Computed properties of La2Ga3C (Imm2)

La2Ga3C was modelled from YB2 (P6/mmm) by replacing 25% of the B by C in an ordered pattern, then replacing Y by La, then replacing B by Ga.

We optimised the atoms and lattice with plane-wave PBEsol in our DFT code, keeping the symmetry. For comparison we relaxed it with the hybrid HSE06 (our DFT code) and the machine-learned potential PET-OMAD-S.

Computing times, on virtual CPUs of a shared AMD EPYC server
Method | k-points | One run
PBEsol (our DFT code) | 14×14×14 | 3.1 min on 1 CPU
MS0 (VASP) | 14×14×14 | not given
r2SCAN (our DFT code) | 14×14×14 | 1.7 min on 2 CPUs
HSE06 (our DFT code) | 11×11×11 | 1.8 min on 16 CPUs
PET-OMAD-S | n/a | under 1 s on 1 CPU
One run is the wall time to compute the 6-atom cell from scratch, at fixed geometry with those k-points, plus any analysis of its bands, orbitals and charges, which differs between methods.

The cell's proportions changed by 24% as it relaxed. A machine-learned potential finds that this structure, once disturbed, distorts and gains at least 9 meV per atom. The formation energy's elemental references include diamond-cubic C. HSE06 tends to make a metal's bands too wide and its moments too large, so a GGA is often nearer to measurement. The density of states is a broadened average over interpolated bands, and can be 20% or more from the value at the Fermi level itself.

Property | Method and value
Formation energy (eV/atom) | PBEsol gives −0.291, HSE06 gives −0.325, PET-OMAD-S gives −0.293
Volume per atom (Å³) | PBEsol gives 19.92, HSE06 gives 20.58, PET-OMAD-S gives 20.11
Bulk modulus (GPa) | PET-OMAD-S gives 75
Density of states at E_F (states/eV per atom) | PBEsol gives 0.47, HSE06 gives 0.35

It has no band gap in PBEsol, and the states at the Fermi level are mainly La d and Ga p. It has none in HSE06 either.

At 0 K, PBEsol finds it unstable, with imaginary vibration at the zone centre (down to 89i cm⁻¹).

data_La2Ga3C
_symmetry_space_group_name_H-M 'Imm2'
_symmetry_Int_Tables_number 44
_cell_length_a 3.946
_cell_length_b 8.936
_cell_length_c 6.78
_cell_angle_alpha 90
_cell_angle_beta 90
_cell_angle_gamma 90
loop_
_atom_site_label
_atom_site_fract_x
_atom_site_fract_y
_atom_site_fract_z
C1 0.5 0 0.1708
Ga1 0 0 0.6663
Ga2 0 0 0.3026
Ga3 0 0.5 0.372
La1 0 0.2572 0.9941